Relaxed structures: W2Se3Te

In W2Se3Te, one W atom in 8 (next to 3 Se and 3 Te) was replaced by V, Cr or Mo. All runs used one cell of 24 atoms, in which the atoms and the lattice relaxed.

V substituting for W (next to 3 Se and 3 Te) in W2Se3Te (P3m1), 1 in 8, spin-polarized, relaxed in rev-vdW-DF2 (VASP):
{"group": "P3m1", "cell": {"a": 6.733, "c": 13.241}, "sites": [["Se", "1a", 0, 0, 0.13], ["Se", "1a", 0, 0, 0.3814], ["Se", "1c", "2/3", "1/3", 0.611], ["Se", "3d", 0, 0.5, 0.1301], ["Se", "3d", 0.0005, 0.5003, 0.3814], ["Se", "3d", 0.1635, 0.327, 0.617], ["Te", "1c", "2/3", "1/3", 0.8828], ["Te", "3d", 0.1645, 0.3291, 0.8788], ["V", "1a", 0, 0, 0.7378], ["W", "1c", "2/3", "1/3", 0.256], ["W", "3d", 0.1666, 0.3332, 0.2557], ["W", "3d", 0.5024, 0.0047, 0.7373]]}

Cr substituting for W (next to 3 Se and 3 Te) in W2Se3Te (P3m1), 1 in 8, relaxed in rev-vdW-DF2 (VASP) (doubtful):
{"group": "P3m1", "cell": {"a": 6.703, "c": 13.309}, "sites": [["Cr", "1a", 0, 0, 0.7408], ["Se", "1a", 0, 0, 0.1291], ["Se", "1a", 0, 0, 0.38], ["Se", "1c", "2/3", "1/3", 0.613], ["Se", "3d", 0, 0.5, 0.1291], ["Se", "3d", 0.0003, 0.5002, 0.3801], ["Se", "3d", 0.1611, 0.3222, 0.619], ["Te", "1c", "2/3", "1/3", 0.8826], ["Te", "3d", 0.1633, 0.3266, 0.8789], ["W", "1c", "2/3", "1/3", 0.2547], ["W", "3d", 0.1666, 0.3333, 0.2545], ["W", "3d", 0.5012, 0.0023, 0.7383]]}

Mo substituting for W (next to 3 Se and 3 Te) in W2Se3Te (P3m1), 1 in 8, relaxed in rev-vdW-DF2 (VASP):
{"group": "P3m1", "cell": {"a": 6.719, "c": 13.348}, "sites": [["Mo", "1a", 0, 0, 0.7399], ["Se", "1a", 0, 0, 0.1296], ["Se", "1a", 0, 0, 0.3793], ["Se", "1c", "2/3", "1/3", 0.6157], ["Se", "3d", 0, 0.5, 0.3793], ["Se", "3d", 0.1665, 0.3329, 0.6156], ["Se", "3d", 0.5, 0, 0.1296], ["Te", "1c", "2/3", "1/3", 0.8815], ["Te", "3d", 0.1663, 0.3327, 0.882], ["W", "1c", "2/3", "1/3", 0.2544], ["W", "3d", 0.0012, 0.5006, 0.7391], ["W", "3d", 0.1667, 0.3333, 0.2543]]}
